Computed properties of Sc4AgPb (P-6m2)

Sc4AgPb was built from Sc4ZnPb (P-6m2; itself made from Zr2Al by substitution) by replacing Zn by Ag.

We optimised the atoms and lattice with plane-wave PBEsol in VASP, keeping the symmetry. For comparison we relaxed it with the machine-learned potential SevenNet-0.

Computing times, on virtual CPUs of a shared server
Method | k-points | One run
PBEsol (VASP) | 9×9×6 | 3.9 min on 1 CPU
SevenNet-0 | n/a | under 1 s on 1 CPU
One run is the wall time to compute the 6-atom cell from scratch, at fixed geometry with those k-points, plus any analysis of its bands, orbitals and charges, which differs between methods.

A machine-learned potential finds that this structure, once disturbed, distorts and gains at least 28 meV per atom. The density of states is a broadened average over interpolated bands, and can be 20% or more from the value at the Fermi level itself.

The crystal is hexagonal (P-6m2). Its primitive cell in POSCAR format:
Sc4AgPb
1.0
4.9465 0 0
-2.4733 4.2838 0
0 0 6.1879
Sc Ag Pb
4 1 1
Direct
0.6667 0.3333 0.7452
0.6667 0.3333 0.2548
0 0 0.5
0.3333 0.6667 0
0.3333 0.6667 0.5
0 0 0

Property | PBEsol | SevenNet-0
Formation energy (eV/atom) | −0.272 | −0.306
Volume per atom (Å³) | 21.85 | 22.99
Bulk modulus (GPa) | n/a | 70
Density of states at E_F (states/eV per atom) | 1.27 | n/a

It has no band gap in PBEsol, and the states at the Fermi level are mainly Sc d.

At 0 K, SevenNet-0 finds it unstable, with imaginary vibration in a supercell of 48 atoms (down to 27i cm⁻¹).